Relaxed structures: WCo3

In WCo3, one W atom in 6 was replaced by Ag or Pb. All runs used one cell of 24 atoms, in which the atoms and the lattice relaxed.

Ag substituting for W in WCo3 (P63/mmc), 1 in 6, spin-polarized, relaxed in r2SCAN:
{"group": "R32", "cell": {"a": 8.795, "c": 12.407}, "sites": [["Ag", "3a", 0, 0, 0], ["Co", "9d", 0, 0.4952, 0], ["Co", "9e", 0, 0.1701, 0.5], ["Co", "18f", 0.0002, 0.1693, 0.1669], ["Co", "18f", 0.0065, 0.4985, 0.3341], ["W", "6c", 0, 0, 0.3372], ["W", "9e", 0, 0.6686, 0.5]]}

Ag substituting for W in WCo3 (P63/mmc), 1 in 6, spin-polarized, relaxed in PBEsol:
{"group": "R32", "cell": {"a": 8.772, "c": 12.192}, "sites": [["Ag", "3b", 0, 0, 0.5], ["Co", "9d", 0, 0.1708, 0], ["Co", "9e", 0, 0.4947, 0.5], ["Co", "18f", 0.0007, 0.1728, 0.6684], ["Co", "18f", 0.0049, 0.4974, 0.8337], ["W", "6c", 0, 0, 0.1662], ["W", "9d", 0, 0.6672, 0]]}

Pb substituting for W in WCo3 (P63/mmc), 1 in 6, spin-polarized, relaxed in r2SCAN:
{"group": "R32", "cell": {"a": 8.833, "c": 12.361}, "sites": [["Co", "9d", 0, 0.4957, 0], ["Co", "9e", 0, 0.17, 0.5], ["Co", "18f", 0.0006, 0.1747, 0.1711], ["Co", "18f", 0.0085, 0.5, 0.3327], ["Pb", "3a", 0, 0, 0], ["W", "6c", 0, 0, 0.3328], ["W", "9e", 0, 0.6681, 0.5]]}

Pb substituting for W in WCo3 (P63/mmc), 1 in 6, spin-polarized, relaxed in PBEsol:
{"group": "R32", "cell": {"a": 8.796, "c": 12.24}, "sites": [["Co", "9d", 0, 0.4948, 0], ["Co", "9e", 0, 0.171, 0.5], ["Co", "18f", 0.0008, 0.1767, 0.1706], ["Co", "18f", 0.0083, 0.4992, 0.3327], ["Pb", "3a", 0, 0, 0], ["W", "6c", 0, 0, 0.3322], ["W", "9e", 0, 0.6678, 0.5]]}
